Relaxed structures: CaMgPO4F

One point defect at a time was put into CaMgPO4F: Mg vacancy; P vacancy. The perfect cell has 48 atoms. Its lattice was held, and the atoms relaxed.

CaMgPO4F (C2/c), relaxed in r2SCAN+D4:
{"group": "C2/c", "cell": {"a": 6.495, "b": 8.715, "c": 6.89, "beta": 112.5}, "sites": [["Ca", "4e", 0, 0.3373, 0.25], ["F", "4e", 0, 0.0842, 0.25], ["Mg", "4a", 0, 0, 0], ["O", "8f", 0.109, 0.2195, 0.6312], ["O", "8f", 0.1707, 0.4278, 0.9108], ["P", "4e", 0, 0.3208, 0.75]]}

A neutral Mg vacancy in CaMgPO4F (C2/c), 48-atom cell, spin-polarized, relaxed in r2SCAN:
{"group": "P-1", "cell": {"a": 7.764, "b": 7.764, "c": 10.708, "alpha": 99.07, "beta": 107.53, "gamma": 111.54}, "sites": [["Ca", "2i", 0.1567, 0.4183, 0.3994], ["Ca", "2i", 0.1579, 0.9003, 0.2418], ["Ca", "2i", 0.4507, 0.7471, 0.0626], ["F", "2i", 0.0858, 0.834, 0.5866], ["F", "2i", 0.2306, 0.4931, 0.0714], ["F", "2i", 0.4096, 0.1715, 0.2508], ["Mg", "1b", 0, 0, 0.5], ["Mg", "2i", 0.3189, 0.3334, 0.1566], ["Mg", "2i", 0.3417, 0.8361, 0.6651], ["O", "2i", 0.0191, 0.448, 0.7823], ["O", "2i", 0.0551, 0.1751, 0.1923], ["O", "2i", 0.1144, 0.2119, 0.6818], ["O", "2i", 0.1825, 0.8345, 0.0333], ["O", "2i", 0.1843, 0.5336, 0.6233], ["O", "2i", 0.2306, 0.1405, 0.9675], ["O", "2i", 0.2749, 0.1403, 0.4751], ["O", "2i", 0.3144, 0.8962, 0.8532], ["O", "2i", 0.3533, 0.7699, 0.4727], ["O", "2i", 0.3916, 0.5249, 0.8542], ["O", "2i", 0.4461, 0.5461, 0.3495], ["O", "2i", 0.4949, 0.8685, 0.301], ["P", "2i", 0.1645, 0.9207, 0.9135], ["P", "2i", 0.186, 0.4318, 0.7354], ["P", "2i", 0.4901, 0.2366, 0.5875]]}

A neutral Mg vacancy in CaMgPO4F (C2/c), 48-atom cell, spin-polarized, relaxed in PBEsol:
{"group": "P-1", "cell": {"a": 7.773, "b": 7.773, "c": 10.702, "alpha": 99.03, "beta": 107.49, "gamma": 111.72}, "sites": [["Ca", "2i", 0.1462, 0.4252, 0.3934], ["Ca", "2i", 0.159, 0.8977, 0.245], ["Ca", "2i", 0.4461, 0.7464, 0.059], ["F", "2i", 0.0839, 0.8317, 0.5876], ["F", "2i", 0.2326, 0.4953, 0.0729], ["F", "2i", 0.4072, 0.1702, 0.2525], ["Mg", "1b", 0, 0, 0.5], ["Mg", "2i", 0.3212, 0.3347, 0.1578], ["Mg", "2i", 0.3419, 0.8357, 0.666], ["O", "2i", 0.0163, 0.4456, 0.7787], ["O", "2i", 0.0551, 0.1761, 0.1921], ["O", "2i", 0.1167, 0.21, 0.6822], ["O", "2i", 0.1827, 0.8374, 0.0364], ["O", "2i", 0.1856, 0.5328, 0.6205], ["O", "2i", 0.2336, 0.1424, 0.9674], ["O", "2i", 0.2746, 0.1361, 0.4753], ["O", "2i", 0.316, 0.8943, 0.8551], ["O", "2i", 0.3529, 0.7752, 0.4725], ["O", "2i", 0.3927, 0.527, 0.8533], ["O", "2i", 0.4425, 0.5468, 0.3503], ["O", "2i", 0.4935, 0.8687, 0.2986], ["P", "2i", 0.165, 0.9213, 0.9145], ["P", "2i", 0.1847, 0.431, 0.7342], ["P", "2i", 0.4904, 0.2341, 0.5877]]}

A neutral P vacancy in CaMgPO4F (C2/c), 48-atom cell, spin-polarized, relaxed in r2SCAN:
47
Lattice="0.6118 -4.3671 6.3901 0.6118 4.3671 6.3901 -9.7773 -4.3671 0.0015" pbc="T T T"
Ca -7.021 -2.975 1.275
P -3.874 -1.553 1.569
F -0.563 -0.73 1.582
O -4.879 -2.433 2.356
O -3.199 -0.587 2.568
Mg -4.614 -4.331 3.209
Mg -1.322 -0.015 3.172
O -9.134 -3.587 3.81
O -2.751 -3.713 3.859
O -0.991 -1.875 4.081
O -8.615 -2.616 4.666
F -5.488 -3.6 4.759
P -1.991 -2.778 4.818
Ca -5.155 -1.416 4.834
F -2.031 0.713 4.767
Ca -8.589 -5.599 4.98
O 0.151 2.462 5.416
O -6.273 -6.264 5.526
O -3.017 -1.896 5.601
O -1.302 -3.715 5.844
O -4.567 0.679 5.847
O -7.871 -3.998 6.381
Mg -2.601 0.031 6.423
Mg -5.925 -4.37 6.485
O -7.192 -0.7 6.777
O -3.986 -5.012 6.93
O -0.722 -0.711 6.932
O -5.47 -2.461 7.248
O -2.237 1.942 7.197
O -8.749 -6.842 7.259
Ca 0.22 1.402 7.559
Ca -3.197 -2.917 7.89
P -6.511 -1.521 7.906
P 0.012 -1.565 7.996
F -3.247 -0.701 8.027
F -6.409 -5.222 8.228
O -7.541 -2.308 8.733
O -1.008 -2.429 8.783
O -5.829 -0.507 8.838
O 0.698 -0.577 8.961
Mg -7.281 -4.113 9.474
O -5.359 -3.796 10.222
O -3.66 -1.933 10.37
Ca -1.42 -1.423 11.125
F -7.888 -3.545 11.154
P -4.653 -2.8 11.167
Mg -8.543 -4.334 12.727

A neutral P vacancy in CaMgPO4F (C2/c), 48-atom cell, spin-polarized, relaxed in PBEsol:
47
Lattice="0.6116 -4.3625 6.4042 0.6116 4.3625 6.4042 -9.7729 -4.3625 0.0014" pbc="T T T"
Ca -6.966 -2.968 1.233
P -3.867 -1.554 1.546
F -0.541 -0.755 1.588
O -4.865 -2.446 2.333
O -3.193 -0.571 2.537
Mg -4.609 -4.317 3.212
Mg -1.345 -0.034 3.166
O -9.148 -3.566 3.849
O -2.744 -3.725 3.875
O -0.99 -1.859 4.113
O -8.651 -2.603 4.665
F -5.484 -3.577 4.767
P -1.998 -2.772 4.838
F -2.035 0.718 4.771
Ca -5.209 -1.407 4.946
Ca -8.605 -5.583 5.07
O 0.125 2.475 5.41
O -6.288 -6.252 5.525
O -3.042 -1.888 5.614
O -1.316 -3.707 5.887
O -4.568 0.69 5.877
Mg -9.15 -8.679 6.359
O -7.873 -3.988 6.393
Mg -2.59 0.028 6.438
Mg -5.949 -4.362 6.499
O -7.165 -0.704 6.757
O -3.983 -5.011 6.907
O -0.705 -0.724 6.936
O -2.214 1.941 7.182
O -8.719 -6.852 7.297
O -5.442 -2.458 7.269
Ca 0.273 1.376 7.537
Ca -3.17 -2.923 7.872
P -6.499 -1.514 7.918
P 0.024 -1.57 8.025
F -3.232 -0.716 8.046
F -6.386 -5.242 8.264
O -7.537 -2.299 8.745
O -1.005 -2.437 8.81
O -5.829 -0.479 8.844
O 0.702 -0.57 8.99
Mg -7.272 -4.103 9.487
O -5.36 -3.823 10.259
O -3.662 -1.934 10.379
F -7.892 -3.528 11.177
P -4.658 -2.8 11.186
Ca -1.473 -1.42 11.201
